Computed properties of RuPtNi2 (P4/mmm)

The starting structure is a calculated one from the Alexandria database (agm003183508).

Structure relaxed by r2SCAN in our DFT code. Also run on that structure: the hybrid HSE06 (our DFT code). Relaxed separately: PBEsol (our DFT code) and the machine-learned potential PET-OMat-S.

Computing times, on virtual CPUs of a shared AMD EPYC server
Method | k-points | One run
r2SCAN (our DFT code) | 15×15×5 | 29 s on 1 CPU
r2SCAN (VASP) | 15×15×5 | not given
PBEsol (our DFT code) | 15×15×5 | 20 s on 1 CPU
mBEEF (VASP) | 15×15×5 | not given
r2SCAN (our DFT code, second run) | 15×15×5 | 21 s on 1 CPU
HSE06 (our DFT code) | 14×14×5 | 38 s on 6 CPUs
PET-OMat-S | n/a | under 1 s on 1 CPU
One run is the wall time to compute the 4-atom cell from scratch, at fixed geometry with those k-points, plus any analysis of its bands, orbitals and charges, which differs between methods.

The properties listed below are for a state with no moment on Ni. HSE06 tends to make a metal's bands too wide and its moments too large, so a GGA is often nearer to measurement. The density of states is a broadened average over interpolated bands, and can be 20% or more from the value at the Fermi level itself.

Property | Method and value
Formation energy (eV/atom) | r2SCAN gives 0.031, PBEsol gives 0.014, PET-OMat-S gives 0.017
Volume per atom (Å³) | r2SCAN gives 12.48, PBEsol gives 12.33, PET-OMat-S gives 12.77
Bulk modulus (GPa) | PBEsol gives 275, PET-OMat-S gives 233
Density of states at E_F (states/eV per atom) | r2SCAN gives 0.95, HSE06 gives 0.52, PBEsol gives 1.12
Shear modulus (GPa) | PBEsol gives 125, PET-OMat-S gives 102
Debye temperature from elasticity (K) | PBEsol gives 431, PET-OMat-S gives 392
Highest phonon at Γ (cm⁻¹) | PBEsol gives 272, PET-OMat-S gives 257

It has no band gap in r2SCAN, and the states at the Fermi level are mainly Ni d and Ru d. It has none in HSE06 either.

At 0 K, PBEsol finds no imaginary vibration at the zone centre. In r2SCAN it is unstable against its elements.

{"space_group": "P4/mmm (No. 123)", "abc_angstrom": [2.647, 2.647, 7.127], "angles": [90, 90, 90], "sites": [["Ni", "2g", 0, 0, 0.2406], ["Ru", "1c", 0.5, 0.5, 0], ["Pt", "1d", 0.5, 0.5, 0.5]]}